Computed properties of Ga6AlP3Bi4 (R3m)

Ga6AlP3Bi4 was modelled from Ga6AlP3As4 (R3m; itself made from GaAs by substitution) by replacing As by Bi.

Method
The geometry is from r2SCAN (500 eV cutoff) under symmetry constraints. Values from PBEsol and the machine-learned potential PET-OMAD-S follow a separate relaxation.

Computing times, on virtual CPUs of a shared AMD EPYC server
Method | k-points | One run
r2SCAN | 9×9×9 | 2.8 min on 4 CPUs
PBEsol | 9×9×9 | 3.1 min on 2 CPUs
PET-OMAD-S | n/a | under 1 s on 1 CPU
One run is the wall time to compute the 14-atom cell from scratch, at fixed geometry with those k-points, plus any analysis of its bands, orbitals and charges, which differs between methods.

The formation energy's elemental references include orthorhombic P. The density of states is a broadened average over interpolated bands, and can be 20% or more from the value at the Fermi level itself.

Structure
The crystal is trigonal, R3m (No. 160, hexagonal axes), with a = 4.218 Å, c = 72.825 Å. Its sites are Al 3a (0, 0, 0.4286); P 3a (0, 0, 0.8987), 3a (0, 0, 0.6071), 3a (0, 0, 0.3155); Ga 3a (0, 0, 0.9910), 3a (0, 0, 0.7098), 3a (0, 0, 0.1478), 3a (0, 0, 0.8664), 3a (0, 0, 0.5746), 3a (0, 0, 0.2829); Bi 3a (0, 0, 0.0288), 3a (0, 0, 0.7472), 3a (0, 0, 0.4664), 3a (0, 0, 0.1850).

Properties
Property | Method and value
Formation energy (eV/atom) | r2SCAN gives −0.104, PBEsol gives −0.018, PET-OMAD-S gives −0.025
Volume per atom (Å³) | r2SCAN gives 26.72, PBEsol gives 26.46, PET-OMAD-S gives 26.29
Bulk modulus (GPa) | PBEsol gives 53, PET-OMAD-S gives 51
Density of states within 0.4 eV of E_F (states/eV per atom) | r2SCAN gives 0.08, PBEsol gives 0.13
Shear modulus (GPa) | PBEsol gives 25, PET-OMAD-S gives 22
Debye temperature from elasticity (K) | PBEsol gives 226, PET-OMAD-S gives 212

It has no band gap in r2SCAN.

Stability
At 0 K, PBEsol finds no imaginary vibration at the zone centre.